Relaxed structures: Co2PdNi

The amount of Ga in Co2PdNi was varied, by putting it in place of one Ni atom in cells of 32 and 16 atoms. In each cell the atoms and the lattice relaxed.

Co2PdNi (P-6m2), spin-polarized, relaxed in PBEsol:
{"group": "P-6m2", "cell": {"a": 2.567, "c": 16.318}, "sites": [["Co", "1c", "1/3", "2/3", 0], ["Co", "1d", "1/3", "2/3", 0.5], ["Co", "2g", 0, 0, 0.3828], ["Ni", "2g", 0, 0, 0.1168], ["Pd", "2h", "1/3", "2/3", 0.2507]]}

Co2PdNi (P-6m2), spin-polarized, relaxed in HSE06:
{"group": "P-6m2", "cell": {"a": 2.637, "c": 17.035}, "sites": [["Co", "1c", "1/3", "2/3", 0], ["Co", "1d", "1/3", "2/3", 0.5], ["Co", "2g", 0, 0, 0.3803], ["Ni", "2g", 0, 0, 0.1206], ["Pd", "2h", "1/3", "2/3", 0.2514]]}

Ga substituting for Ni in Co2PdNi (P-6m2), 12.5% Ga, spin-polarized, relaxed in PBEsol:
{"group": "P3m1", "cell": {"a": 5.142, "c": 16.382}, "sites": [["Co", "1a", 0, 0, 0.3829], ["Co", "1a", 0, 0, 0.6159], ["Co", "1c", "2/3", "1/3", 0.0012], ["Co", "1c", "2/3", "1/3", 0.4993], ["Co", "3d", 0.167, 0.334, 0.4996], ["Co", "3d", 0.1677, 0.3353, 0.0024], ["Co", "3d", 0.5001, 0.0003, 0.3826], ["Co", "3d", 0.5008, 0.0016, 0.616], ["Ga", "1a", 0, 0, 0.8789], ["Ni", "1a", 0, 0, 0.1179], ["Ni", "3d", 0.5002, 0.0005, 0.1182], ["Ni", "3d", 0.5004, 0.0009, 0.8834], ["Pd", "1c", "2/3", "1/3", 0.2513], ["Pd", "1c", "2/3", "1/3", 0.7481], ["Pd", "3d", 0.1667, 0.3333, 0.2513], ["Pd", "3d", 0.1675, 0.335, 0.7479]]}

Ga substituting for Ni in Co2PdNi (P-6m2), 12.5% Ga, spin-polarized, relaxed in r2SCAN:
{"group": "P3m1", "cell": {"a": 5.177, "c": 16.551}, "sites": [["Co", "1a", 0, 0, 0.3839], ["Co", "1a", 0, 0, 0.6142], ["Co", "1c", "2/3", "1/3", 0.0011], ["Co", "1c", "2/3", "1/3", 0.4994], ["Co", "3d", 0.1678, 0.3356, 0.0023], ["Co", "3d", 0.1704, 0.3407, 0.4996], ["Co", "3d", 0.5008, 0.0015, 0.3825], ["Co", "3d", 0.5014, 0.0028, 0.6166], ["Ga", "1a", 0, 0, 0.8773], ["Ni", "1a", 0, 0, 0.1187], ["Ni", "3d", 0.5004, 0.0008, 0.8833], ["Ni", "3d", 0.5005, 0.0009, 0.1186], ["Pd", "1c", "2/3", "1/3", 0.2512], ["Pd", "1c", "2/3", "1/3", 0.748], ["Pd", "3d", 0.1667, 0.3334, 0.2518], ["Pd", "3d", 0.1677, 0.3353, 0.7474]]}

Ga substituting for Ni in Co2PdNi (P-6m2), 25% Ga, spin-polarized, relaxed in PBEsol:
16
Lattice="2.5973 0 0 -1.2986 2.2493 0 0 0 32.4978" pbc="T T T"
Ni 0 1.5 1.883
Pd 1.299 0.75 4.051
Co 0 1.5 6.187
Co 1.299 0.75 8.09
Co 0 1.5 9.979
Pd 1.299 0.75 12.154
Ga 0 1.5 14.321
Co 1.299 0.75 16.311
Ni 0 1.5 18.195
Pd 1.299 0.75 20.361
Co 0 1.5 22.491
Co 1.299 0.75 24.395
Co 0 1.5 26.294
Pd 1.299 0.75 28.43
Ni 0 1.5 30.599
Co 1.299 0.75 32.49

Ga substituting for Ni in Co2PdNi (P-6m2), 25% Ga, spin-polarized, relaxed in r2SCAN:
16
Lattice="2.6126 0 0 -1.3063 2.2626 0 0 0 32.894" pbc="T T T"
Ni 0 1.508 1.907
Pd 1.306 0.754 4.095
Co 0 1.508 6.254
Co 1.306 0.754 8.174
Co 0 1.508 10.082
Pd 1.306 0.754 12.27
Ga 0 1.508 14.457
Co 1.306 0.754 16.539
Ni 0 1.508 18.443
Pd 1.306 0.754 20.629
Co 0 1.508 22.786
Co 1.306 0.754 24.705
Co 0 1.508 26.622
Pd 1.306 0.754 28.781
Ni 0 1.508 30.97
Co 1.306 0.754 32.885
